Relaxed structures: Pt2Al3

In Pt2Al3, every Al atom was replaced by Ga or In. Each began in the structure of Pt2Al3, and the atoms and the lattice relaxed within its symmetry.

Pt2Al3 (P-3m1), relaxed in TPSS (VASP):
{"group": "P-3m1", "cell": {"a": 4.222, "c": 5.215}, "sites": [["Al", "1a", 0, 0, 0], ["Al", "2d", "1/3", "2/3", 0.6466], ["Pt", "2d", "1/3", "2/3", 0.1652]]}

Pt2Ga3 (P-3m1), relaxed in PBEsol (VASP):
{"group": "P-3m1", "cell": {"a": 4.243, "c": 5.218}, "sites": [["Ga", "1a", 0, 0, 0], ["Ga", "2d", "1/3", "2/3", 0.6429], ["Pt", "2d", "1/3", "2/3", 0.1626]]}

Pt2Ga3 (P-3m1), relaxed in PW91 (SIESTA):
{"group": "P-3m1", "cell": {"a": 4.332, "c": 5.297}, "sites": [["Ga", "1a", 0, 0, 0], ["Ga", "2d", "1/3", "2/3", 0.6431], ["Pt", "2d", "1/3", "2/3", 0.1622]]}

Pt2In3 (P-3m1), relaxed in TPSS (VASP):
{"group": "P-3m1", "cell": {"a": 4.576, "c": 5.59}, "sites": [["In", "1a", 0, 0, 0], ["In", "2d", "1/3", "2/3", 0.6492], ["Pt", "2d", "1/3", "2/3", 0.1591]]}

Pt2In3 (P-3m1), relaxed in PW91 (SIESTA):
{"group": "P-3m1", "cell": {"a": 4.623, "c": 5.637}, "sites": [["In", "1a", 0, 0, 0], ["In", "2d", "1/3", "2/3", 0.648], ["Pt", "2d", "1/3", "2/3", 0.1591]]}

Pt2Ga3 (P-3m1), held on the lattice of Pt2Al3, relaxed in PBEsol (VASP):
{"group": "P-3m1", "cell": {"a": 4.203, "c": 5.187}, "sites": [["Ga", "1a", 0, 0, 0], ["Ga", "2d", "1/3", "2/3", 0.6425], ["Pt", "2d", "1/3", "2/3", 0.1631]]}
